MoFeCuMg (P4mm)

MoFeCuMg was modelled from MoFeCuIn (P4mm; itself made from MnZn by substitution) by replacing In by Mg.

Structure relaxed by PBEsol in the program GPAW. Relaxed separately: the machine-learned potential PET-OMat-S.

Computing times, on virtual CPUs of a shared server
Method | k-points | One run
PBEsol (GPAW) | 13×13×7 | 2.8 min on 6 CPUs
PET-OMat-S | n/a | under 1 s on 1 CPU
One run is the wall time to compute the 4-atom cell from scratch, at fixed geometry with those k-points, plus any analysis of its bands, orbitals and charges, which differs between methods.

The cell's proportions changed by 51% as it relaxed. The density of states is a broadened average over interpolated bands, and can be 20% or more from the value at the Fermi level itself. The Fermi velocity is from interpolated bands, which at times puts it 10 to 20% too low. Bulk MoFeCuMg was computed with parallel spins. At its relaxed geometry under PBEsol, one antiparallel start ends about 330 meV per magnetic atom higher, and no other order was tried.

data_MoFeCuMg
_symmetry_space_group_name_H-M 'P4mm'
_symmetry_Int_Tables_number 99
_cell_length_a 2.649
_cell_length_b 2.649
_cell_length_c 7.948
_cell_angle_alpha 90
_cell_angle_beta 90
_cell_angle_gamma 90
loop_
_atom_site_label
_atom_site_fract_x
_atom_site_fract_y
_atom_site_fract_z
Fe1 0 0 0.523
Cu1 0.5 0.5 0.7335
Mo1 0 0 0.977
Mg1 0.5 0.5 0.2665

Property | PBEsol | PET-OMat-S
Formation energy (eV/atom) | 0.310 | 0.283
Spin moment per atom (μB) | 0.59 | n/a
Volume per atom (Å³) | 13.94 | 14.39
Bulk modulus (GPa) | n/a | 121
Density of states at E_F (states/eV per atom) | 0.70 | n/a
Mean Fermi velocity (10⁵ m/s) | 3.2 | n/a

It has no band gap in PBEsol, and the states at the Fermi level are mainly Fe d and Mo d.

At 0 K, PET-OMat-S finds no imaginary vibration in a supercell of 64 atoms. In PBEsol it is unstable against its elements.